Monoclinic RbKMn2F8 from first principles

The starting structure is that of RbFeF4 (P21212), with Fe replaced by Mn, and the Rb on one of its sites replaced by K.

VASP relaxed the atoms and the lattice in PBE+U, with PBE PAW potentials (F, K_sv, Mn_pv, Rb_sv), a 520 eV cutoff, Gaussian smearing of 0.05 eV, U = 3.9 eV on Mn d and 3×3×4 k-points along the computed cell's own vectors. r2SCAN was run once at that geometry, with no U, from the same starting spins. The spins are collinear and spin–orbit coupling is left out, so no moment has an orbital part. An atom's moment is the part within a sphere round it, so the atoms' moments needn't add up to the cell's. In a test, such moments on V to Ni lay typically 0.2 to 0.4 μB from measured ordered moments. In a test, a search of spin orders like the one below ended with antiparallel spins for three in four known antiferromagnets, and with parallel ones for seven in eight ferromagnets.

Computing times, on virtual CPUs of a shared Intel Xeon server
Method | k-points | Work | Runs | Total CPU time
PBE+U (VASP) | 3×3×4 | 1 cell of 24 atoms, relaxed | 6 | 4.7 h
r2SCAN (VASP) | 3×3×4 | 1 cell of 24 atoms, fixed geometry | 1 | 2.6 h
A total includes any relaxation, mostly from another method's geometry, and further runs for band edges, spin states, other properties or references, whose cells and meshes can differ.

A machine-learned potential finds that the relaxed structure, once disturbed, distorts and gains about 8 meV per atom or more. The relaxed crystal lies within 0.1 Å of the higher symmetry P4/nmm. In a test of crystals so near a higher symmetry, about one in twenty had stopped over 1 meV per atom short of its minimum. The PBE+U formation energy is against the pure elements, each relaxed by the same method but with no U on Mn. It includes the fitted corrections of Wang et al. (2021) that the Materials Project uses: −0.462 eV for each F and −1.668 eV for each Mn. In a test on known compounds, such values lay typically 0.05 eV per atom from measured enthalpies, and over 0.18 in one case of ten. It doesn't show whether the crystal is stable against other compounds.

The crystal is monoclinic (C2/m). Its 24-atom cell in JSON:
{"lattice_angstrom": [[7.8691, -0.0003, -0.006], [-0.0003, 7.8691, -0.006], [-0.0046, -0.0046, 5.998]], "species": ["F", "F", "F", "F", "F", "F", "F", "F", "F", "F", "F", "F", "F", "F", "F", "F", "K", "K", "Mn", "Mn", "Mn", "Mn", "Rb", "Rb"], "fractional": [[0.4994, 0.2573, 0.0941], [0.7573, 0.9994, 0.0941], [0.0006, 0.2427, 0.9059], [0.6942, 0.8038, 0.7112], [0.242, 0.9994, 0.0987], [0.8058, 0.6962, 0.2888], [0.3038, 0.1942, 0.7112], [0.7427, 0.5006, 0.9059], [0.3057, 0.8057, 0.712], [0.0006, 0.758, 0.9013], [0.1962, 0.3058, 0.2888], [0.4994, 0.742, 0.0987], [0.1943, 0.6943, 0.288], [0.258, 0.5006, 0.9013], [0.6961, 0.1961, 0.7105], [0.8039, 0.3039, 0.2895], [0.4999, 0.9999, 0.444], [0.0001, 0.5001, 0.556], [0.75, 0.75, 0.0], [0.25, 0.25, 0.0], [0.75, 0.25, 0.0], [0.25, 0.75, 0.0], [0.0009, 0.9991, 0.5], [0.4991, 0.5009, 0.5]]}

Spin moments in μB, in the same order of atoms:
PBE+U: 0.03 0.03 0.03 −0.01 0.00 −0.01 −0.01 0.03 0.01 0.00 −0.01 0.00 0.01 0.00 −0.01 −0.01 0.00 0.00 3.84 3.84 3.85 −3.81 0.00 0.00
r2SCAN: 0.05 0.05 0.05 0.01 0.00 0.01 0.01 0.05 −0.01 0.00 0.01 0.00 −0.01 0.00 0.01 0.01 0.00 0.00 3.75 3.75 3.77 −3.72 0.00 0.00

Net spin moment of the 24-atom cell: PBE+U gives 8.00 μB, r2SCAN gives 8.00 μB
Formation energy: PBE+U gives −2.951 eV/atom
Volume: PBE+U gives 15.48 Å³ per atom

In PBE+U the state given has antiparallel spins that don't cancel, and a gap at the computed k-points. Its spins started with sizes of 5 μB on Mn. The crystal was first relaxed from a start with parallel spins, and two other patterns of signs were then tried at that geometry. The lower lay 1 meV per atom of Mn below the first state, so it was relaxed in its turn and is the one given. The first had parallel spins, with a net moment of 16.00 μB for this cell. So small a difference leaves the true order open. The relaxation kept the symmetry of the atoms and their starting spins. Any distortions of under 0.02 Å were then averaged out. The crystal started in the space group P21212 and ended in C2/m. That change may belong to this one state at 0 K, and need not be seen in a sample.